Crystal record: NaMoSO (R3m)

The starting structure is that of NaMoO2 (R-3m), with 1/2 of the O replaced by S in one ordered arrangement.

We optimised the atoms and lattice with plane-wave PBEsol in VASP, keeping the symmetry.

Computing times, on virtual CPUs of a shared server
Method | k-points | One run
PBEsol (VASP) | 15×15×15 | 3.9 min on 1 CPU
One run is the wall time to compute the 4-atom cell from scratch, at fixed geometry with those k-points, plus any analysis of its bands, orbitals and charges, which differs between methods.

The density of states is a broadened average over interpolated bands, and can be 20% or more from the value at the Fermi level itself. The formation energy's elemental references include the S8 molecule. The Fermi velocity is from interpolated bands, which at times puts it 10 to 20% too low.

The crystal is trigonal (R3m). Its primitive cell in extended XYZ format, in Å:
4
Lattice="-1.5273 2.6454 0 1.5273 2.6454 0 -1.5273 -0.8818 -6.627" pbc="T T T"
O -1.527 2.645 -5.093
Na -1.527 0.882 -3.657
S 0 1.764 -1.387
Mo 0 1.764 -6.429

Formation energy (eV/atom): PBEsol gives −1.189
Volume per atom (Å³): PBEsol gives 13.39
Density of states at E_F (states/eV per atom): PBEsol gives 0.40
Mean Fermi velocity (10⁵ m/s): PBEsol gives 4.6

It has no band gap in PBEsol, and the states at the Fermi level are mainly Mo d. The machine-learned potential MACE-MPA-0 has no result, as it relaxes the parent to another structure.